Relaxed structures: NaTi2O3

A uniaxial stress strained NaTi2O3 along [11-20]. Positive strain is tensile. Indices refer to the conventional cell of the ordered crystal (P-3m1). The atoms and the rest of the lattice relaxed, so that the only stress is the imposed one.

NaTi2O3 (P-3m1), -1.2% uniaxial strain along [11-20], relaxed in PBE (VASP):
{"group": "C2/m", "cell": {"a": 5.319, "b": 3.02, "c": 7.826, "beta": 90.26}, "sites": [["Na", "2c", 0, 0, 0.5], ["O", "2a", 0, 0, 0], ["O", "4i", 0.166, 0.5, 0.2937], ["Ti", "4i", 0.1677, 0.5, 0.8522]]}

NaTi2O3 (P-3m1), -2.4% uniaxial strain along [11-20], relaxed in PBE (VASP):
{"group": "C2/m", "cell": {"a": 5.344, "b": 2.984, "c": 7.845, "beta": 90.53}, "sites": [["Na", "2c", 0, 0, 0.5], ["O", "2a", 0, 0, 0], ["O", "4i", 0.1653, 0.5, 0.294], ["Ti", "4i", 0.1686, 0.5, 0.8521]]}

NaTi2O3 (P-3m1), -3.6% uniaxial strain along [11-20], relaxed in PBE (VASP):
{"group": "C2/m", "cell": {"a": 5.37, "b": 2.947, "c": 7.863, "beta": 90.84}, "sites": [["Na", "2c", 0, 0, 0.5], ["O", "2a", 0, 0, 0], ["O", "4i", 0.1645, 0.5, 0.2942], ["Ti", "4i", 0.1697, 0.5, 0.852]]}

NaTi2O3 (P-3m1), -3.6% uniaxial strain along [11-20], other dimensions held, relaxed in PBE (VASP):
{"group": "C2/m", "cell": {"a": 5.295, "b": 2.947, "c": 7.809, "beta": 90.0}, "sites": [["Na", "2c", 0, 0, 0.5], ["O", "2a", 0, 0, 0], ["O", "4i", 0.1624, 0.5, 0.2962], ["Ti", "4i", 0.17, 0.5, 0.8512]]}
